Relaxed structures: LaAuOS

One point defect at a time was put into LaAuOS: La-on-Au antisite; Au interstitial; Ar interstitial. The perfect cell has 32 atoms. Its lattice was held, and the atoms relaxed.

A neutral La-on-Au antisite in LaAuOS (Cmme), 32-atom cell, relaxed in r2SCAN:
32
Lattice="5.8573 -5.8698 0 -5.8573 -5.8698 0 5.8573 0 -9.0912" pbc="T T T"
Au 4.373 -7.476 -9.082
La 1.451 -6.132 -9.08
Au 2.061 -3.477 -8.262
S 8.735 -6.967 -7.365
S 5.917 -4.256 -7.323
S 5.613 -10.542 -7.18
S 3.019 -7.429 -7.152
La 5.842 -7.492 -5.759
La 2.92 -10.339 -5.743
La -0.018 -7.455 -5.703
La 2.931 -4.58 -5.652
O -1.474 -6.023 -4.591
O 7.281 -5.995 -4.61
O 1.427 -3.065 -4.578
O 4.402 -3.056 -4.582
O 1.454 -8.905 -4.514
O 4.387 -8.919 -4.527
O 1.456 -6.021 -4.487
O 4.412 -6.006 -4.528
La 5.868 -4.529 -3.388
La 2.917 -1.587 -3.445
La 2.949 -7.482 -3.324
La -0.06 -4.547 -3.332
S -2.894 -4.766 -2.032
S -0.089 -1.584 -1.965
S -0.08 -7.473 -1.902
S 2.952 -4.349 -1.923
Au 1.374 -6.912 -0.152
Au 1.41 -4.095 -0.157
Au 4.353 -7.413 -0.082
Au -1.453 -4.49 -0.1
Au 4.42 -4.477 -0.091

A neutral La-on-Au antisite in LaAuOS (Cmme), 32-atom cell, relaxed in PBEsol:
32
Lattice="5.7949 -5.7948 0 -5.7949 -5.7948 0 5.7949 0 -8.9618" pbc="T T T"
Au 4.338 -7.392 -8.951
Au 1.952 -3.41 -8.188
S 8.632 -6.898 -7.233
S 5.849 -4.21 -7.187
S 5.603 -10.393 -7.085
S 2.995 -7.335 -7.026
La 2.896 -10.198 -5.674
La 5.785 -7.388 -5.689
La -0.005 -7.357 -5.64
La 2.909 -4.516 -5.595
O 4.347 -8.803 -4.465
O -1.452 -5.94 -4.544
O 4.368 -5.922 -4.455
O 7.211 -5.913 -4.539
O 1.419 -3.028 -4.513
O 4.364 -3.017 -4.514
O 1.445 -8.79 -4.447
O 1.45 -5.941 -4.429
La 2.896 -1.567 -3.387
La 2.921 -7.384 -3.257
La -0.056 -4.49 -3.269
La 5.813 -4.467 -3.316
S -2.854 -4.716 -2.009
S -0.08 -7.377 -1.904
S 2.907 -4.307 -1.905
S -0.095 -1.598 -1.949
Au 1.356 -6.754 -0.163
Au -1.477 -4.446 -0.051
Au 4.375 -4.445 -0.094
Au 1.381 -3.982 -0.149
Au -1.505 -1.553 -0.073
La -4.356 -6.105 -0.004

A neutral Au interstitial in LaAuOS (Cmme), 32-atom cell, relaxed in r2SCAN:
33
Lattice="5.8573 -5.8698 0 -5.8573 -5.8698 0 5.8573 0 -9.0912" pbc="T T T"
Au 4.391 -10.226 -9.032
Au 7.326 -10.196 -8.993
Au 4.37 -1.429 -8.979
Au 7.23 -7.458 -8.93
Au 7.466 -2.709 -7.758
S 5.889 -4.469 -7.372
S 5.849 -10.302 -7.159
S 8.801 -7.308 -7.12
S 3.263 -7.123 -7.029
La 5.92 -7.33 -5.685
La 2.977 -4.347 -5.705
La 3.006 -10.253 -5.58
La 0.033 -7.239 -5.58
O 4.469 -5.797 -4.555
O 1.507 -8.768 -4.481
O 4.457 -8.787 -4.456
O 1.515 -5.788 -4.48
O 7.37 -5.846 -4.476
O 1.514 -2.91 -4.478
O 4.464 -2.92 -4.534
O -1.4 -5.809 -4.417
La 2.982 -7.263 -3.315
La 5.903 -4.402 -3.288
La 0.056 -4.318 -3.255
La 3.023 -1.474 -3.337
S 0.053 -7.356 -1.857
S 5.589 -7.326 -1.87
S 3.083 -4.389 -1.912
S -2.99 -4.213 -1.848
Au -4.087 -6.902 -0.748
Au 1.415 -4.79 -0.33
Au -1.463 -4.339 -0.079
Au -1.48 -7.253 -0.027

A neutral Au interstitial in LaAuOS (Cmme), 32-atom cell, relaxed in PBEsol:
33
Lattice="5.7949 -5.7948 0 -5.7949 -5.7948 0 5.7949 0 -8.9618" pbc="T T T"
Au 4.325 -7.181 -8.956
Au 4.329 -10.102 -8.892
Au 7.247 -10.033 -8.812
Au 7.172 -7.36 -8.793
Au 4.375 -1.428 -8.839
Au 7.336 -2.655 -7.742
S 5.837 -4.446 -7.231
S 5.762 -10.159 -7.015
S 8.732 -7.21 -7.005
S 3.198 -7.059 -6.889
La 5.854 -7.239 -5.622
La 2.953 -4.295 -5.646
La 2.965 -10.103 -5.536
La 0.043 -7.149 -5.521
O 4.42 -5.728 -4.495
O 4.426 -2.887 -4.471
O 1.493 -8.653 -4.407
O 4.402 -8.671 -4.381
O 7.294 -5.769 -4.423
O -1.388 -5.731 -4.366
O 1.502 -5.713 -4.413
O 1.502 -2.875 -4.428
La 2.995 -1.456 -3.298
La 2.948 -7.164 -3.247
La 5.845 -4.353 -3.226
La 0.052 -4.266 -3.205
S 5.546 -7.25 -1.875
S 3.066 -4.313 -1.91
S 0.049 -7.254 -1.822
S -2.972 -4.177 -1.813
Au -4.046 -6.729 -0.759
Au 1.39 -4.754 -0.358
Au -1.448 -4.309 -0.056

A neutral Ar interstitial in LaAuOS (Cmme), 32-atom cell, relaxed in r2SCAN:
33
Lattice="5.8573 -5.8698 0 -5.8573 -5.8698 0 5.8573 0 -9.0912" pbc="T T T"
Au 10.15 -7.265 -9.078
Au 4.562 -10.37 -9.028
Au 7.635 -4.399 -8.882
Au 4.378 -5.659 -7.663
S 2.825 -7.412 -7.456
S 6.024 -10.242 -7.178
S 8.712 -7.38 -7.227
S 6.108 -4.22 -7.096
La 2.883 -10.254 -5.759
La -0.036 -7.28 -5.777
La 5.873 -7.312 -5.648
La 2.854 -4.27 -5.574
O 4.351 -8.772 -4.607
O 1.449 -8.696 -4.65
O 7.303 -5.865 -4.567
O -1.503 -5.826 -4.596
O 1.422 -5.824 -4.535
O 4.342 -5.837 -4.54
O 4.352 -2.818 -4.53
O 1.426 -2.859 -4.406
La 2.872 -7.335 -3.354
La -0.078 -4.383 -3.448
La 5.823 -4.329 -3.371
La 2.893 -1.333 -3.302
S 2.532 -10.231 -2.121
S 0.044 -7.253 -1.957
S 5.678 -7.195 -1.931
S 3.033 -4.405 -1.815
Ar -0.83 -4.158 -0.791
Au -1.6 -7.681 -0.362
Au 1.361 -1.439 -0.188
Au 1.394 -7.306 -0.016
Au -4.266 -4.366 -0.005

A neutral Ar interstitial in LaAuOS (Cmme), 32-atom cell, relaxed in PBEsol:
33
Lattice="5.7949 -5.7948 0 -5.7949 -5.7948 0 5.7949 0 -8.9618" pbc="T T T"
Au 4.547 -10.284 -8.881
Au 10.02 -7.203 -8.948
Au 1.632 -4.327 -8.943
Au 7.563 -4.365 -8.741
Au 4.262 -5.582 -7.596
S 2.767 -7.358 -7.338
S 5.995 -10.112 -7.052
S 8.602 -7.282 -7.099
S 6.014 -4.188 -6.981
La 2.845 -10.115 -5.701
La -0.033 -7.179 -5.716
La 5.811 -7.188 -5.595
La 2.827 -4.2 -5.494
O 1.431 -8.584 -4.584
O 4.299 -8.641 -4.567
O -1.489 -5.742 -4.55
O 7.225 -5.77 -4.487
O 1.408 -5.745 -4.465
O 4.301 -5.746 -4.469
O 4.312 -2.766 -4.457
O 1.409 -2.798 -4.337
La -0.09 -4.307 -3.407
La 2.842 -7.232 -3.294
La 5.767 -4.257 -3.299
La 2.869 -1.3 -3.24
S 2.544 -10.083 -2.097
S 0.038 -7.149 -1.951
S 5.595 -7.101 -1.923
S 3.026 -4.339 -1.786
Ar -0.785 -4.112 -0.787
Au -1.585 -7.643 -0.356
Au 1.332 -1.448 -0.198
Au 1.356 -7.224 -0.01

A neutral Ar interstitial in LaAuOS (Cmme), 32-atom cell, relaxed in r2SCAN+rVV10:
33
Lattice="5.8356 -5.8357 0 -5.8356 -5.8357 0 5.8356 0 -9.0238" pbc="T T T"
Au 4.551 -10.33 -8.972
Au 10.107 -7.239 -9.012
Au 1.605 -4.345 -9.012
Au 7.607 -4.381 -8.813
Au 4.334 -5.62 -7.629
S 2.801 -7.382 -7.376
S 8.678 -7.335 -7.16
S 5.995 -10.178 -7.116
S 6.071 -4.2 -7.034
La 2.878 -10.191 -5.73
La -0.033 -7.234 -5.749
La 5.852 -7.259 -5.626
La 2.846 -4.24 -5.539
O 4.336 -8.713 -4.58
O 1.445 -8.646 -4.613
O -1.496 -5.79 -4.566
O 1.42 -5.79 -4.503
O 4.329 -5.798 -4.51
O 7.278 -5.824 -4.531
O 4.339 -2.796 -4.494
O 1.421 -2.833 -4.376
La -0.076 -4.351 -3.421
La 2.864 -7.289 -3.319
La 5.806 -4.298 -3.338
La 2.884 -1.322 -3.266
S 2.543 -10.166 -2.101
S 0.036 -7.208 -1.948
S 5.659 -7.153 -1.928
S 3.015 -4.382 -1.819
Ar -0.811 -4.131 -0.783
Au -1.599 -7.66 -0.351
Au 1.35 -1.442 -0.18
Au 1.379 -7.265 -0.009
